Relaxed structures: Ge3Si3N8

In Ge3Si3N8, one Si atom in 6 (4-fold site) was replaced by B or In. All runs used one cell of 28 atoms, in which the atoms and the lattice relaxed.

B substituting for Si (4-fold site) in Ge3Si3N8 (Imm2), 1 in 6, spin-polarized, relaxed in PBE (VASP):
28
Lattice="-5.648 0 0 0 -5.6512 0 0 0 8.0013" pbc="T T T"
Si -2.824 -2.826 0.011
N -4.303 0 0.864
N -1.345 0 0.864
Ge 0 -4.252 1.047
Ge 0 -1.399 1.047
N -4.262 -2.826 1.089
N -1.386 -2.826 1.089
Ge -2.824 0 1.995
N 0 -4.183 3.043
N -2.824 -4.087 3.029
Si -4.255 -2.826 3.017
Si -1.393 -2.826 3.017
N -2.824 -1.564 3.029
N 0 -1.468 3.043
B 0 0 4.077
N -4.156 -2.826 4.88
N -1.492 -2.826 4.88
Ge -2.824 -4.265 4.969
Ge -2.824 -1.386 4.969
N -4.29 0 5.041
N -1.358 0 5.041
Ge 0 -2.826 5.982
N 0 -4.378 7.042
N -2.824 -4.341 6.977
N -2.824 -1.311 6.977
N 0 -1.273 7.042
Si -4.253 0 6.979
Si -1.395 0 6.979

In substituting for Si (4-fold site) in Ge3Si3N8 (Imm2), 1 in 6, spin-polarized, relaxed in PBE (VASP):
28
Lattice="-5.7474 0 0 0 -5.8017 0 0 0 8.2224" pbc="T T T"
Si -2.874 -2.901 0.03
N -4.397 0 0.892
N -1.351 0 0.892
Ge 0 -4.318 0.987
Ge 0 -1.484 0.987
N -4.307 -2.901 1.074
N -1.441 -2.901 1.074
Ge -2.874 0 2.032
N 0 -4.098 2.911
N 0 -1.704 2.911
Si -4.301 -2.901 3.01
Si -1.447 -2.901 3.01
N -2.874 -4.212 3.13
N -2.874 -1.59 3.13
In 0 0 4.102
N -4.243 -2.901 4.988
N -1.504 -2.901 4.988
Ge -2.874 -4.326 5.201
Ge -2.874 -1.476 5.201
N -4.136 0 5.424
N -1.612 0 5.424
Ge 0 -2.901 6.148
N 0 -4.502 7.233
N 0 -1.3 7.233
Si -4.277 0 7.245
Si -1.47 0 7.245
N -2.874 -4.408 7.251
N -2.874 -1.393 7.251
